Crystal record: Sr4Y3Sc5O16 (Pm)

This crystal was derived from SrY2O4 (Pnma) by replacing 62.5% of the Y by Sc in an ordered pattern.

The geometry is from r2SCAN (500 eV cutoff) under symmetry constraints. Values from the hybrid HSE06 follow a separate relaxation.

Computing times, on virtual CPUs of a shared AMD EPYC server
Method | k-points | One run
r2SCAN | 2×7×2 | 2.1 min on 1 CPU
r2SCAN+D3(BJ)-ATM | 2×7×2 | 65 s on 1 CPU
HSE06 | 2×5×2 | 3 min on 2 CPUs
HSE12s | 2×5×2 | 2.9 min on 2 CPUs
One run is the wall time to compute the 28-atom cell from scratch, at fixed geometry with those k-points, plus any analysis of its bands, orbitals and charges, which differs between methods. Semilocal runs correct the energies, forces and stresses of HSE06 and HSE12s for a coarse k-mesh, and a single run's time leaves them out.

The HSE06 k-mesh is coarse, which can put its gap about 0.05 eV off.

Property | Method and value
Band gap (eV) | r2SCAN gives 4.05, HSE06 gives 5.18
Formation energy (eV/atom) | r2SCAN gives −3.632, HSE06 gives −3.470
Volume per atom (Å³) | r2SCAN gives 13.28, HSE06 gives 13.22
Mean static permittivity | r2SCAN gives 19.6

In r2SCAN the gap is direct; the valence edge is mainly O p; the conduction edge is mainly Sc d and Sr d.

At 0 K, r2SCAN finds no imaginary vibration at the zone centre. Its r2SCAN energy of mixing from SrY2O4 and SrSc2O4 in the Pnma structure is +19 meV/atom.

The crystal is monoclinic (Pm). Its primitive cell in extended XYZ format, in Å:
28
Lattice="9.8604 0 0.0349 0 3.273 0 0.0413 0 11.521" pbc="T T T"
O 5.686 0.818 0.862
O 4.273 2.455 10.724
O 9.124 2.455 6.553
O 0.776 0.818 4.783
O 7.888 0.818 3.9
O 2.169 2.455 7.79
O 6.979 2.455 9.7
O 2.978 0.818 1.848
O 8.631 0.818 0.201
O 1.152 2.455 11.145
O 6.068 2.455 6.147
O 3.692 0.818 5.663
O 9.551 0.818 9.052
O 0.142 2.455 2.504
O 5.097 2.455 3.236
O 4.75 0.818 8.331
Sr 7.375 0.818 7.596
Sr 2.561 2.455 4.012
Sr 7.458 2.455 1.728
Sr 2.516 0.818 9.79
Sc 5.675 0.818 10.297
Sc 4.295 2.455 1.278
Sc 9.206 2.455 4.464
Sc 4.187 2.455 7.111
Sc 9.077 2.455 10.279
Y 0.788 0.818 7.01
Y 5.737 0.818 4.583
Y 0.794 0.818 1.197